Trigonal ZrV3In2C2 from first principles

This crystal was derived from TiV3In2C2 (P3m1) by replacing Ti by Zr.

Structure relaxed by r2SCAN in our DFT code. Relaxed separately: PBEsol (our DFT code).

Computing times, on virtual CPUs of a shared AMD EPYC server
Method | k-points | One run
r2SCAN (our DFT code) | 14×14×3 | 75 s on 1 CPU
PBEsol (our DFT code) | 14×14×3 | 48 s on 1 CPU
MS2 (GPAW) | 14×14×3 | not given
HSE06 (our DFT code) | 11×11×3 | 64 s on 6 CPUs
One run is the wall time to compute the 8-atom cell from scratch, at fixed geometry with those k-points, plus any analysis of its bands, orbitals and charges, which differs between methods.

The formation energy's elemental references include diamond-cubic C. The resistivity is only the part that phonons cause in a perfect, ordered crystal, by the Boltzmann equation with harmonic phonons and no thermal expansion. In tests, half of 74 compounds measured 1.1 to 2 times r2SCAN's value, or 1.2 to 2.1 times PBEsol's, in part from their defects. A quarter measured more, carbides often several times as much, and a few about a third less than was computed. The mean over directions is the inverse of the mean conductivity, and is near a polycrystal's value.

The crystal is trigonal (P3m1). Its primitive cell in POSCAR format:
ZrV3In2C2
1.0
3.1036 0 0
-1.5518 2.6878 0
0 0 13.9065
C Zr V In
2 1 3 2
Direct
0.6667 0.3333 0.4268
0.6667 0.3333 0.9015
0 0 0.0028
0 0 0.3566
0.3333 0.6667 0.4976
0.3333 0.6667 0.83
0 0 0.6644
0.3333 0.6667 0.1895

Method | Formation energy (eV/atom) | Volume per atom (Å³) | Resistivity from phonons at 300 K (mean over directions), in μΩ cm | Bulk modulus (GPa)
r2SCAN | −0.507 | 14.50 | 76.4 | n/a
PBEsol | −0.471 | 14.16 | 67.4 | 147

It has no band gap in r2SCAN, and the states at the Fermi level are mainly V d. It has none in HSE06 either.

At 0 K, r2SCAN finds no imaginary vibration in a supercell of 400 atoms.